Relaxed structures: Cd4ZnSTe4

Films of Cd4ZnSTe4 with (11-20) faces were cut to different thicknesses. Each has the bulk's composition, and bare surfaces. Indices refer to the conventional cell of the ordered crystal (R3m). The in-plane lattice was held at the bulk's, and all atoms relaxed.

Cd4ZnSTe4 (R3m), relaxed in HSE06:
{"group": "R3m", "cell": {"a": 4.483, "c": 55.114}, "sites": [["Cd", "3a", 0, 0, 0.2024], ["Cd", "3a", 0, 0, 0.4019], ["Cd", "3a", 0, 0, 0.594], ["Cd", "3a", 0, 0, 0.998], ["S", "3a", 0, 0, 0.5479], ["Te", "3a", 0, 0, 0.1509], ["Te", "3a", 0, 0, 0.3507], ["Te", "3a", 0, 0, 0.7545], ["Te", "3a", 0, 0, 0.9468], ["Zn", "3a", 0, 0, 0.8028]]}

The (11-20) surface of Cd4ZnSTe4 (R3m), 4.4 Å film, relaxed in HSE06:
20
Lattice="18.5632 0.0037 0 -1.0835 7.6863 0 0 0 15.2163" pbc="T T F"
Te 4.619 1.921 6.148
Te 15.437 3.104 6.117
Te 0.191 6.35 6.123
Te 7.711 4.937 6.392
S 12.197 0.135 6.671
Zn 6.905 2.586 7.213
Cd 17.87 3.935 7.209
Cd 2.635 7.183 7.19
Cd 14.505 0.786 7.342
Cd 10.241 5.591 7.337
Cd 10.783 1.748 7.88
Cd 13.963 4.629 7.874
Cd 18.412 0.092 8.007
Cd 3.176 3.34 8.027
Zn 6.363 6.429 8.003
S 11.655 3.978 8.545
Te 8.253 1.094 8.824
Te 0.733 2.507 9.094
Te 4.077 5.765 9.068
Te 14.895 6.947 9.099

The (11-20) surface of Cd4ZnSTe4 (R3m), 4.4 Å film, relaxed in PBEsol:
20
Lattice="18.3481 0.0035 0 -1.071 7.5977 0 0 0 15.2163" pbc="T T F"
Te 4.569 1.902 6.142
Te 15.26 3.067 6.114
Te 0.194 6.269 6.116
Te 7.62 4.879 6.393
S 12.054 0.134 6.638
Zn 6.821 2.558 7.225
Cd 17.662 3.888 7.23
Cd 2.601 7.107 7.207
Cd 14.334 0.778 7.352
Cd 10.126 5.526 7.35
Cd 10.661 1.727 7.866
Cd 13.799 4.576 7.864
Cd 18.198 0.089 7.986
Cd 3.137 3.308 8.009
Zn 6.285 6.356 7.991
S 11.518 3.933 8.578
Te 8.155 1.08 8.823
Te 0.729 2.47 9.1
Te 4.034 5.701 9.074
Te 14.724 6.866 9.102

The (11-20) surface of Cd4ZnSTe4 (R3m), 4.4 Å film, relaxed in r2SCAN:
20
Lattice="18.5255 0.0025 0 -1.0817 7.674 0 0 0 15.2163" pbc="T T F"
Te 4.614 1.925 6.136
Te 15.414 3.088 6.107
Te 0.198 6.334 6.112
Te 7.684 4.93 6.409
S 12.178 0.124 6.662
Zn 6.877 2.588 7.215
Cd 17.835 3.929 7.224
Cd 2.628 7.184 7.203
Cd 14.478 0.784 7.357
Cd 10.215 5.579 7.357
Cd 10.756 1.742 7.859
Cd 13.937 4.621 7.859
Cd 18.376 0.092 7.992
Cd 3.168 3.347 8.013
Zn 6.337 6.425 8.001
S 11.637 3.961 8.555
Te 8.225 1.093 8.807
Te 0.739 2.497 9.104
Te 4.073 5.762 9.08
Te 14.873 6.925 9.109

The (11-20) surface of Cd4ZnSTe4 (R3m), 6.6 Å film, relaxed in HSE06:
30
Lattice="18.5632 0.0037 0 -1.0835 7.6863 0 0 0 17.4325" pbc="T T F"
Te 4.565 2.028 6.207
Te 15.122 3.425 6.189
Te 0.02 6.56 6.172
Te 7.692 4.98 6.421
S 12.019 0.242 6.624
Cd 17.759 3.999 6.835
Cd 2.648 7.144 6.822
Cd 14.395 0.864 6.895
Zn 6.98 2.542 7.003
Cd 10.327 5.56 7.067
Te 8.281 1.032 8.716
Cd 11.118 1.436 8.716
Te 0.702 2.574 8.716
Cd 3.566 2.919 8.716
S 11.561 4.046 8.716
Cd 14.146 4.322 8.716
Te 4.11 5.711 8.716
Zn 6.788 6.004 8.716
Te 14.835 7.09 8.716
Cd -0.873 7.448 8.716
Zn 6.98 2.542 10.429
Cd 10.327 5.56 10.365
Cd 14.395 0.864 10.538
Cd 17.759 3.999 10.597
Cd 2.648 7.144 10.61
S 12.019 0.242 10.809
Te 7.692 4.98 11.012
Te 4.565 2.028 11.225
Te 15.122 3.425 11.244
Te 0.02 6.56 11.261

The (11-20) surface of Cd4ZnSTe4 (R3m), 6.6 Å film, relaxed in PBEsol:
30
Lattice="18.3481 0.0035 0 -1.071 7.5977 0 0 0 17.4325" pbc="T T F"
Te 4.514 2.015 6.215
Te 14.945 3.392 6.199
Te 0.012 6.492 6.179
Te 7.59 4.925 6.438
S 11.864 0.251 6.619
Cd 17.549 3.959 6.892
Cd 2.606 7.076 6.876
Cd 14.219 0.865 6.954
Zn 6.89 2.517 7.058
Cd 10.195 5.507 7.122
Te 8.194 1.002 8.716
Cd 11.001 1.412 8.716
Te 0.718 2.524 8.716
Cd 3.551 2.865 8.716
S 11.439 3.983 8.716
Cd 14 4.244 8.716
Te 4.078 5.634 8.716
Zn 6.719 5.927 8.716
Te 14.679 6.987 8.716
Cd -0.844 7.336 8.716
Cd 10.195 5.507 10.31
Zn 6.89 2.517 10.375
Cd 14.219 0.865 10.478
Cd 17.549 3.959 10.54
Cd 2.606 7.076 10.557
S 11.864 0.251 10.814
Te 7.59 4.925 10.995
Te 4.514 2.015 11.218
Te 14.945 3.392 11.233
Te 0.012 6.492 11.254

The (11-20) surface of Cd4ZnSTe4 (R3m), 6.6 Å film, relaxed in r2SCAN:
30
Lattice="18.5255 0.0025 0 -1.0817 7.674 0 0 0 17.4325" pbc="T T F"
Te 4.568 2.027 6.2
Te 15.088 3.419 6.18
Te 0.019 6.553 6.162
Te 7.666 4.968 6.432
S 11.985 0.244 6.618
Cd 2.638 7.142 6.843
Cd 14.359 0.868 6.921
Cd 17.715 3.998 6.858
Zn 6.956 2.546 7.034
Cd 10.296 5.556 7.095
Te 8.259 1.025 8.716
Cd 11.096 1.432 8.716
Te 0.714 2.564 8.716
Cd 3.58 2.899 8.716
S 11.546 4.027 8.716
Cd 14.13 4.296 8.716
Te 4.111 5.696 8.716
Zn 6.773 5.994 8.716
Te 14.815 7.067 8.716
Cd -0.853 7.422 8.716
Cd 10.296 5.556 10.338
Zn 6.956 2.546 10.398
Cd 14.359 0.868 10.511
Cd 17.715 3.998 10.574
Cd 2.638 7.142 10.589
S 11.985 0.244 10.815
Te 7.666 4.968 11.001
Te 4.568 2.027 11.233
Te 15.088 3.419 11.253
Te 0.019 6.553 11.271

The (11-20) surface of Cd4ZnSTe4 (R3m), 8.9 Å film, relaxed in HSE06:
40
Lattice="18.5632 0.0037 0 -1.0835 7.6863 0 0 0 19.6488" pbc="T T F"
Te 4.626 2.004 6.086
Te 15.121 3.391 6.06
Te 0.027 6.545 6.051
Te 7.693 4.999 6.432
S 12.014 0.239 6.696
Cd 17.699 4.045 6.882
Cd 2.6 7.2 6.881
Cd 14.377 0.913 7.021
Zn 6.959 2.583 7.09
Cd 10.261 5.599 7.295
Cd 3.473 3.018 8.431
Cd 14.07 4.394 8.47
Cd -0.977 7.532 8.474
Zn 6.683 6.106 8.602
Cd 11.082 1.502 8.657
Te 0.66 2.617 8.728
Te 8.251 1.094 8.807
S 11.538 4.078 8.841
Te 4.037 5.769 8.781
Te 14.779 7.114 8.817
S 12.08 0.235 10.808
Te 15.321 3.271 10.831
Te 7.709 4.937 10.842
Te 4.578 1.926 10.867
Te 0.119 6.46 10.921
Zn 7.225 2.263 11.047
Cd 10.54 5.345 10.991
Cd 14.612 0.551 11.179
Cd -0.435 3.689 11.175
Cd 2.931 6.861 11.218
Cd 10.803 1.756 12.354
Cd 13.835 4.756 12.628
Zn 6.417 6.426 12.559
Cd 18.241 0.201 12.766
Cd 3.142 3.357 12.768
S 11.472 4.082 12.953
Te 8.235 1.156 13.217
Te 0.569 2.702 13.598
Te 4.085 5.847 13.563
Te 14.579 7.234 13.589

The (11-20) surface of Cd4ZnSTe4 (R3m), 8.9 Å film, relaxed in PBEsol:
40
Lattice="18.3481 0.0035 0 -1.071 7.5977 0 0 0 19.6488" pbc="T T F"
Te 4.581 1.985 6.098
Te 14.945 3.35 6.075
Te 0.024 6.475 6.066
Te 7.594 4.946 6.469
S 11.862 0.245 6.708
Cd 17.481 4.013 6.949
Cd 2.556 7.135 6.948
Cd 14.2 0.919 7.101
Zn 6.868 2.559 7.146
Cd 10.129 5.549 7.37
Cd 3.445 2.973 8.432
Cd 13.917 4.329 8.47
Cd -0.953 7.433 8.481
Zn 6.608 6.032 8.626
Cd 10.957 1.478 8.679
Te 0.664 2.58 8.749
Te 8.154 1.071 8.825
Te 3.995 5.698 8.806
Te 14.62 7.02 8.848
S 11.414 4.019 8.865
S 11.949 0.22 10.784
Te 4.531 1.899 10.842
Te 15.156 3.221 10.801
Te 7.619 4.87 10.824
Te 0.128 6.379 10.899
Zn 7.143 2.233 11.023
Cd 10.422 5.277 10.969
Cd 14.453 0.53 11.179
Cd -0.417 3.634 11.168
Cd 2.909 6.772 11.217
Cd 10.664 1.75 12.279
Cd 13.665 4.718 12.547
Zn 6.332 6.358 12.503
Cd 18.016 0.214 12.7
Cd 3.092 3.336 12.701
S 11.327 4.043 12.94
Te 8.13 1.147 13.18
Te 0.559 2.676 13.583
Te 4.046 5.783 13.551
Te 14.409 7.149 13.574

The (11-20) surface of Cd4ZnSTe4 (R3m), 8.9 Å film, relaxed in r2SCAN:
40
Lattice="18.5255 0.0025 0 -1.0817 7.674 0 0 0 19.6488" pbc="T T F"
Te 15.085 3.382 6.047
Te 0.029 6.536 6.041
Te 4.633 2.001 6.075
Te 7.667 4.992 6.456
S 11.984 0.24 6.691
Cd 17.648 4.049 6.908
Cd 2.588 7.202 6.908
Cd 14.341 0.921 7.057
Zn 6.934 2.588 7.114
Cd 10.228 5.601 7.336
Cd 3.48 3.006 8.422
Cd 14.046 4.372 8.463
Cd -0.962 7.51 8.471
Zn 6.669 6.095 8.62
Cd 11.059 1.497 8.66
Te 0.668 2.61 8.727
Te 8.228 1.089 8.803
Te 4.035 5.758 8.789
Te 14.757 7.091 8.826
S 11.518 4.062 8.856
S 12.059 0.225 10.793
Te 15.297 3.254 10.823
Te 7.687 4.926 10.846
Te 4.576 1.921 10.86
Te 0.127 6.447 10.921
Zn 7.21 2.258 11.028
Cd 10.518 5.334 10.989
Cd 14.587 0.535 11.186
Cd -0.421 3.673 11.178
Cd 2.939 6.843 11.227
Cd 10.769 1.764 12.312
Zn 6.393 6.425 12.535
Cd 13.8 4.758 12.592
Cd 18.189 0.212 12.741
Cd 3.129 3.365 12.741
S 11.444 4.077 12.958
Te 8.207 1.155 13.192
Te 0.57 2.699 13.608
Te 4.092 5.838 13.574
Te 14.544 7.219 13.601
